Tetragonal Ti2IrPtNi2Tl2 from first principles

Ti2IrPtNi2Tl2 was modelled from Ti2IrPtNi2Al2 (P-4m2) by replacing Al by Tl.

How was it computed?
The geometry is from r2SCAN (our DFT code, 500 eV cutoff) under symmetry constraints. Values from the hybrid HSE06 (our DFT code), PBEsol (our DFT code) and the machine-learned potential PET-OMat-S follow a separate relaxation.

Computing times, on virtual CPUs of a shared Intel Xeon server
Method | k-points | One run
r2SCAN (our DFT code) | 9×9×7 | 3.3 min on 1 CPU
r2SCAN (VASP) | 9×9×7 | not given
PBEsol (our DFT code) | 9×9×7 | 2.4 min on 1 CPU
r2SCAN (our DFT code, second run) | 9×9×7 | 1.8 min on 1 CPU
HSE06 (our DFT code) | 7×7×6 | 2.8 min on 6 CPUs
PET-OMat-S | n/a | under 1 s on 1 CPU
PBEsol+DMFT (w2dynamics) | 8×8×6 | not given
One run is the wall time to compute the 8-atom cell from scratch, at fixed geometry with those k-points, plus any analysis of its bands, orbitals and charges, which differs between methods. DMFT's k-points and times are for primitive cells, which can have fewer atoms, and one run covers its bands and all the iterations of its loop.

A machine-learned potential finds that this structure, once disturbed, distorts and gains at least 40 meV per atom. The properties listed below are for a state with no moment on Ni. HSE06 tends to make a metal's bands too wide and its moments too large, so a GGA is often nearer to measurement. The density of states is a broadened average over interpolated bands, and can be 20% or more from the value at the Fermi level itself.

Where are the atoms?
data_Ti2IrPtNi2Tl2
_symmetry_space_group_name_H-M 'P-4m2'
_symmetry_Int_Tables_number 115
_cell_length_a 4.619
_cell_length_b 4.619
_cell_length_c 5.885
_cell_angle_alpha 90
_cell_angle_beta 90
_cell_angle_gamma 90
loop_
_atom_site_label
_atom_site_fract_x
_atom_site_fract_y
_atom_site_fract_z
Tl1 0.5 0 0.2525
Ti1 0 0.5 0.2428
Ni1 0 0 0
Ni2 0.5 0.5 0.5
Ir1 0.5 0.5 0
Pt1 0 0 0.5

What is known of its stability?
At 0 K, PET-OMat-S finds it unstable, with imaginary vibration at the zone centre (down to 63i cm⁻¹).

What does the calculation predict?
Property | Method and value
Formation energy (eV/atom) | r2SCAN gives −0.212, HSE06 gives −0.290, PBEsol gives −0.207, PET-OMat-S gives −0.172
Volume per atom (Å³) | r2SCAN gives 15.70, HSE06 gives 15.57, PBEsol gives 15.44, PET-OMat-S gives 16.09
Density of states at E_F (states/eV per atom) | r2SCAN gives 0.82, HSE06 gives 0.58, PBEsol gives 0.90

It has no band gap in r2SCAN, and the states at the Fermi level are mainly Ti d and Ni d. It has none in HSE06 either. Dynamical mean-field theory (PBEsol+DMFT in w2dynamics; U = 8.5 eV and J = 0.93 eV on Ni d; U = 3.7 eV and J = 0.57 eV on Ti d) describes the paramagnet at 600 K. Such results depend on U and J. The paramagnet is a Fermi liquid. It has a mass enhancement of 1.3 and no large unscreened d moment.